Computed properties of La5KS8 (I-4)

La5KS8 was modelled from La5AgS8 (I-4) by replacing Ag by K.

VASP relaxed the cell in PBEsol, with PBE PAW potentials (S, K_sv, La), a 450 eV cutoff, Gaussian smearing of 0.02 eV, at least 30 steps in each loop of a response to a field. That geometry also served for the hybrid HSE06 (VASP).

Computing times, on virtual CPUs of a shared Intel Xeon server
Method | k-points | One run
PBEsol (VASP) | 5×5×5 | 4.1 min on 4 CPUs
r2SCAN (VASP) | 5×5×5 | 3.6 min on 16 CPUs
M05-2X (VASP) | 3×3×3 | 9.9 min on 16 CPUs
HSE06 (VASP) | 3×3×3 | 8.5 min on 16 CPUs
One run is the wall time to compute the 14-atom cell from scratch, at fixed geometry with those k-points, plus any analysis of its bands, orbitals and charges, which differs between methods.

The formation energy's elemental references include the S8 molecule.

The crystal is tetragonal (I-4). Its primitive cell in POSCAR format:
La5KS8
1.0
-4.3499 -4.3097 -4.3499
4.3499 -4.3097 4.3499
-4.3499 4.3097 4.3499
S K La
8 1 5
Direct
0.3854 0.9701 0.2576
0.8721 0.6146 0.5846
0.7125 0.1279 0.7424
0.0299 0.2875 0.4154
0.8699 0.6131 0.1026
0.2327 0.1301 0.7432
0.5106 0.7673 0.8974
0.3869 0.4894 0.2568
0 0 0
0.25 0.75 0.5
0.6219 0.2394 0.1205
0.4986 0.3781 0.6175
0.1189 0.5014 0.8795
0.7606 0.8811 0.3825

Band gap (eV): PBEsol gives 1.87, HSE06 gives 2.84
Formation energy (eV/atom): PBEsol gives −2.164
Volume per atom (Å³): PBEsol gives 23.30

In PBEsol the gap is direct; the valence edge is mainly S p; the conduction edge is mainly La d and La f. M05-2X typically makes a semiconductor's gap 2.1 eV too wide. The hybrid M05-2X in the program VASP disagrees on the band gap, giving 5.14 eV. r2SCAN in the program GPAW has no result, as it didn't converge within the allowed steps. TASK in the program GPAW has no result, as it didn't converge within the allowed steps.

At 0 K, the machine-learned potential SevenNet-l3i5 finds no imaginary vibration at the zone centre.